Relaxed structures: HfTi2Rh2NiAl3

In HfTi2Rh2NiAl3, every Rh atom was replaced by Cu, Ag or Au. Each began in the structure of HfTi2Rh2NiAl3, and the atoms and the lattice relaxed within its symmetry.

HfTi2Rh2NiAl3 (Amm2), relaxed in PBEsol (our DFT code):
{"group": "Amm2", "cell": {"a": 3.086, "b": 12.384, "c": 7.069}, "sites": [["Al", "2b", 0.5, 0, 0.3522], ["Al", "4e", 0.5, 0.1341, 0.7325], ["Hf", "2a", 0, 0, 0.0001], ["Ni", "2a", 0, 0, 0.6104], ["Rh", "4e", 0.5, 0.1695, 0.1087], ["Ti", "4d", 0, 0.1957, 0.4078]]}

HfTi2Rh2NiAl3 (Amm2), relaxed in AM05 (VASP):
{"group": "Amm2", "cell": {"a": 3.072, "b": 12.391, "c": 7.074}, "sites": [["Al", "2b", 0.5, 0, 0.3522], ["Al", "4e", 0.5, 0.1346, 0.7326], ["Hf", "2a", 0, 0, 0.0003], ["Ni", "2a", 0, 0, 0.6113], ["Rh", "4e", 0.5, 0.1689, 0.1082], ["Ti", "4d", 0, 0.1957, 0.4076]]}

HfTi2Rh2NiAl3 (Amm2), relaxed in r2SCAN+rVV10 (our DFT code):
{"group": "Amm2", "cell": {"a": 3.094, "b": 12.403, "c": 7.087}, "sites": [["Al", "2b", 0.5, 0, 0.3532], ["Al", "4e", 0.5, 0.1332, 0.732], ["Hf", "2a", 0, 0, 0.0009], ["Ni", "2a", 0, 0, 0.6097], ["Rh", "4e", 0.5, 0.1697, 0.1087], ["Ti", "4d", 0, 0.1961, 0.4078]]}

HfTi2Rh2NiAl3 (Amm2), relaxed in r2SCAN-L (VASP):
{"group": "Amm2", "cell": {"a": 3.106, "b": 12.444, "c": 7.114}, "sites": [["Al", "2b", 0.5, 0, 0.3518], ["Al", "4e", 0.5, 0.1338, 0.7327], ["Hf", "2a", 0, 0, 0.9994], ["Ni", "2a", 0, 0, 0.6095], ["Rh", "4e", 0.5, 0.1695, 0.1086], ["Ti", "4d", 0, 0.195, 0.4088]]}

HfTi2Rh2NiAl3 (Amm2), relaxed in HSE06 (our DFT code):
{"group": "Amm2", "cell": {"a": 3.086, "b": 12.42, "c": 7.11}, "sites": [["Al", "2b", 0.5, 0, 0.354], ["Al", "4e", 0.5, 0.1325, 0.7316], ["Hf", "2a", 0, 0, 0.0026], ["Ni", "2a", 0, 0, 0.6079], ["Rh", "4e", 0.5, 0.1702, 0.1093], ["Ti", "4d", 0, 0.1972, 0.4073]]}

HfTi2Cu2NiAl3 (Amm2), relaxed in PBEsol (our DFT code):
{"group": "Amm2", "cell": {"a": 3.819, "b": 10.979, "c": 6.315}, "sites": [["Al", "2b", 0.5, 0, 0.3617], ["Al", "4e", 0.5, 0.125, 0.7286], ["Cu", "4e", 0.5, 0.1689, 0.1081], ["Hf", "2a", 0, 0, 0.0202], ["Ni", "2a", 0, 0, 0.5999], ["Ti", "4d", 0, 0.2053, 0.4028]]}

HfTi2Cu2NiAl3 (Amm2), relaxed in AM05 (VASP):
{"group": "Amm2", "cell": {"a": 3.82, "b": 10.973, "c": 6.316}, "sites": [["Al", "2b", 0.5, 0, 0.3622], ["Al", "4e", 0.5, 0.1249, 0.7283], ["Cu", "4e", 0.5, 0.1686, 0.1079], ["Hf", "2a", 0, 0, 0.0201], ["Ni", "2a", 0, 0, 0.6006], ["Ti", "4d", 0, 0.2055, 0.4026]]}

HfTi2Cu2NiAl3 (Amm2), relaxed in r2SCAN+rVV10 (our DFT code):
{"group": "Amm2", "cell": {"a": 3.846, "b": 10.972, "c": 6.305}, "sites": [["Al", "2b", 0.5, 0, 0.3626], ["Al", "4e", 0.5, 0.1243, 0.7283], ["Cu", "4e", 0.5, 0.1692, 0.1082], ["Hf", "2a", 0, 0, 0.0213], ["Ni", "2a", 0, 0, 0.5991], ["Ti", "4d", 0, 0.2059, 0.4023]]}

HfTi2Cu2NiAl3 (Amm2), relaxed in HSE06 (our DFT code):
{"group": "Amm2", "cell": {"a": 3.898, "b": 10.977, "c": 6.298}, "sites": [["Al", "2b", 0.5, 0, 0.3626], ["Al", "4e", 0.5, 0.1242, 0.7282], ["Cu", "4e", 0.5, 0.1697, 0.1086], ["Hf", "2a", 0, 0, 0.0196], ["Ni", "2a", 0, 0, 0.5973], ["Ti", "4d", 0, 0.2047, 0.4038]]}

HfTi2Ag2NiAl3 (Amm2), relaxed in PBEsol (our DFT code):
{"group": "Amm2", "cell": {"a": 3.188, "b": 12.568, "c": 7.184}, "sites": [["Ag", "4e", 0.5, 0.1706, 0.1073], ["Al", "2b", 0.5, 0, 0.3541], ["Al", "4e", 0.5, 0.131, 0.7298], ["Hf", "2a", 0, 0, 0.9863], ["Ni", "2a", 0, 0, 0.6087], ["Ti", "4d", 0, 0.186, 0.4187]]}

HfTi2Ag2NiAl3 (Amm2), relaxed in AM05 (VASP):
{"group": "Amm2", "cell": {"a": 3.153, "b": 12.622, "c": 7.207}, "sites": [["Ag", "4e", 0.5, 0.1701, 0.1068], ["Al", "2b", 0.5, 0, 0.3537], ["Al", "4e", 0.5, 0.1322, 0.7301], ["Hf", "2a", 0, 0, 0.9858], ["Ni", "2a", 0, 0, 0.6107], ["Ti", "4d", 0, 0.1862, 0.4184]]}

HfTi2Ag2NiAl3 (Amm2), relaxed in r2SCAN+rVV10 (our DFT code):
{"group": "Amm2", "cell": {"a": 3.185, "b": 12.613, "c": 7.214}, "sites": [["Ag", "4e", 0.5, 0.1708, 0.1073], ["Al", "2b", 0.5, 0, 0.3545], ["Al", "4e", 0.5, 0.1303, 0.7297], ["Hf", "2a", 0, 0, 0.9868], ["Ni", "2a", 0, 0, 0.6081], ["Ti", "4d", 0, 0.1861, 0.4186]]}

HfTi2Ag2NiAl3 (Amm2), relaxed in HSE06 (our DFT code):
{"group": "Amm2", "cell": {"a": 3.149, "b": 12.753, "c": 7.29}, "sites": [["Ag", "4e", 0.5, 0.1711, 0.1073], ["Al", "2b", 0.5, 0, 0.3538], ["Al", "4e", 0.5, 0.1304, 0.7295], ["Hf", "2a", 0, 0, 0.9862], ["Ni", "2a", 0, 0, 0.6066], ["Ti", "4d", 0, 0.1844, 0.4203]]}

HfTi2Au2NiAl3 (Amm2), relaxed in PBEsol (our DFT code):
{"group": "Amm2", "cell": {"a": 3.836, "b": 11.526, "c": 6.563}, "sites": [["Al", "2b", 0.5, 0, 0.3665], ["Al", "4e", 0.5, 0.1202, 0.7239], ["Au", "4e", 0.5, 0.17, 0.1084], ["Hf", "2a", 0, 0, 0.0094], ["Ni", "2a", 0, 0, 0.6], ["Ti", "4d", 0, 0.1973, 0.4101]]}

HfTi2Au2NiAl3 (Amm2), relaxed in AM05 (VASP):
{"group": "Amm2", "cell": {"a": 3.835, "b": 11.494, "c": 6.559}, "sites": [["Al", "2b", 0.5, 0, 0.367], ["Al", "4e", 0.5, 0.1203, 0.7239], ["Au", "4e", 0.5, 0.1695, 0.1081], ["Hf", "2a", 0, 0, 0.0105], ["Ni", "2a", 0, 0, 0.6009], ["Ti", "4d", 0, 0.1982, 0.4092]]}

HfTi2Au2NiAl3 (Amm2), relaxed in r2SCAN+rVV10 (our DFT code):
{"group": "Amm2", "cell": {"a": 3.87, "b": 11.507, "c": 6.55}, "sites": [["Al", "2b", 0.5, 0, 0.3673], ["Al", "4e", 0.5, 0.1194, 0.7236], ["Au", "4e", 0.5, 0.1704, 0.1085], ["Hf", "2a", 0, 0, 0.0106], ["Ni", "2a", 0, 0, 0.5991], ["Ti", "4d", 0, 0.1979, 0.4098]]}

HfTi2Au2NiAl3 (Amm2), relaxed in r2SCAN-L (VASP):
{"group": "Amm2", "cell": {"a": 3.873, "b": 11.57, "c": 6.585}, "sites": [["Al", "2b", 0.5, 0, 0.3677], ["Al", "4e", 0.5, 0.1188, 0.7228], ["Au", "4e", 0.5, 0.1705, 0.1081], ["Hf", "2a", 0, 0, 0.0093], ["Ni", "2a", 0, 0, 0.5996], ["Ti", "4d", 0, 0.1963, 0.4112]]}

HfTi2Au2NiAl3 (Amm2), relaxed in HSE06 (our DFT code):
{"group": "Amm2", "cell": {"a": 3.898, "b": 11.523, "c": 6.539}, "sites": [["Al", "2b", 0.5, 0, 0.367], ["Al", "4e", 0.5, 0.1196, 0.7237], ["Au", "4e", 0.5, 0.1707, 0.1089], ["Hf", "2a", 0, 0, 0.012], ["Ni", "2a", 0, 0, 0.5975], ["Ti", "4d", 0, 0.1987, 0.4095]]}

HfTi2Au2NiAl3 (Amm2), held on the lattice of HfTi2Rh2NiAl3, relaxed in r2SCAN (our DFT code):
{"group": "Amm2", "cell": {"a": 3.105, "b": 12.427, "c": 7.101}, "sites": [["Al", "2b", 0.5, 0, 0.3539], ["Al", "4e", 0.5, 0.1316, 0.73], ["Au", "4e", 0.5, 0.1705, 0.1073], ["Hf", "2a", 0, 0, 0.9858], ["Ni", "2a", 0, 0, 0.6091], ["Ti", "4d", 0, 0.186, 0.4186]]}

HfTi2Au2NiAl3 (Amm2), held on the lattice of HfTi2Rh2NiAl3, relaxed in PBEsol (our DFT code):
{"group": "Amm2", "cell": {"a": 3.086, "b": 12.384, "c": 7.069}, "sites": [["Al", "2b", 0.5, 0, 0.3528], ["Al", "4e", 0.5, 0.1325, 0.7305], ["Au", "4e", 0.5, 0.1704, 0.1073], ["Hf", "2a", 0, 0, 0.9853], ["Ni", "2a", 0, 0, 0.6099], ["Ti", "4d", 0, 0.1861, 0.4186]]}

HfTi2Au2NiAl3 (Amm2), held on the lattice of HfTi2Rh2NiAl3, relaxed in AM05 (VASP):
{"group": "Amm2", "cell": {"a": 3.073, "b": 12.388, "c": 7.073}, "sites": [["Al", "2b", 0.5, 0, 0.3529], ["Al", "4e", 0.5, 0.1333, 0.7305], ["Au", "4e", 0.5, 0.1698, 0.1068], ["Hf", "2a", 0, 0, 0.9855], ["Ni", "2a", 0, 0, 0.6112], ["Ti", "4d", 0, 0.1865, 0.4182]]}

HfTi2Au2NiAl3 (Amm2), held on the lattice of HfTi2Rh2NiAl3, relaxed in r2SCAN+rVV10 (our DFT code):
{"group": "Amm2", "cell": {"a": 3.094, "b": 12.403, "c": 7.087}, "sites": [["Al", "2b", 0.5, 0, 0.3534], ["Al", "4e", 0.5, 0.1318, 0.7303], ["Au", "4e", 0.5, 0.1705, 0.1073], ["Hf", "2a", 0, 0, 0.9858], ["Ni", "2a", 0, 0, 0.6092], ["Ti", "4d", 0, 0.1861, 0.4185]]}

HfTi2Au2NiAl3 (Amm2), held on the lattice of HfTi2Rh2NiAl3, relaxed in HSE06 (our DFT code):
{"group": "Amm2", "cell": {"a": 3.088, "b": 12.415, "c": 7.109}, "sites": [["Al", "2b", 0.5, 0, 0.3531], ["Al", "4e", 0.5, 0.1318, 0.7302], ["Au", "4e", 0.5, 0.1706, 0.1074], ["Hf", "2a", 0, 0, 0.986], ["Ni", "2a", 0, 0, 0.6074], ["Ti", "4d", 0, 0.1855, 0.4194]]}
